Relaxed structures: CrCo2Ge

Films of CrCo2Ge with (110) faces were cut to different thicknesses. Each has the bulk's composition, and bare surfaces. Indices refer to the conventional cell of the ordered crystal (Fm-3m). The in-plane lattice was held at the bulk's, and all atoms relaxed.

The (110) surface of CrCo2Ge (Fm-3m), 4.0 Å film, spin-polarized, relaxed in PBEsol:
8
Lattice="4.0017 0 0 0 5.6593 0 0 0 15.0009" pbc="T T F"
Ge 2.001 0 6.378
Cr 2.001 2.83 6.495
Co 0 1.378 6.642
Co 0 4.281 6.642
Co 2.001 1.451 8.359
Co 2.001 4.208 8.359
Cr 0 0 8.506
Ge 0 2.83 8.623

The (110) surface of CrCo2Ge (Fm-3m), 6.0 Å film, spin-polarized, relaxed in PBEsol:
12
Lattice="4.0017 0 0 0 5.6593 0 0 0 17.0018" pbc="T T F"
Ge 2.001 0 6.415
Cr 2.001 2.83 6.458
Co 0 1.359 6.66
Co 0 4.3 6.66
Cr 0 0 8.501
Co 2.001 1.41 8.501
Ge 0 2.83 8.501
Co 2.001 4.25 8.501
Co 0 1.359 10.342
Co 0 4.3 10.342
Cr 2.001 2.83 10.544
Ge 2.001 0 10.587

The (110) surface of CrCo2Ge (Fm-3m), 8.0 Å film, spin-polarized, relaxed in PBEsol:
16
Lattice="4.0017 0 0 0 5.6593 0 0 0 19.0027" pbc="T T F"
Ge 2.001 0 6.417
Cr 2.001 2.83 6.426
Co 0 1.391 6.672
Co 0 4.268 6.672
Cr 0 0 8.469
Co 2.001 1.433 8.504
Co 2.001 4.226 8.504
Ge 0 2.83 8.563
Ge 2.001 0 10.44
Co 0 1.396 10.499
Cr 2.001 2.83 10.534
Co 0 4.263 10.499
Co 2.001 1.438 12.33
Co 2.001 4.221 12.33
Cr 0 0 12.577
Ge 0 2.83 12.585
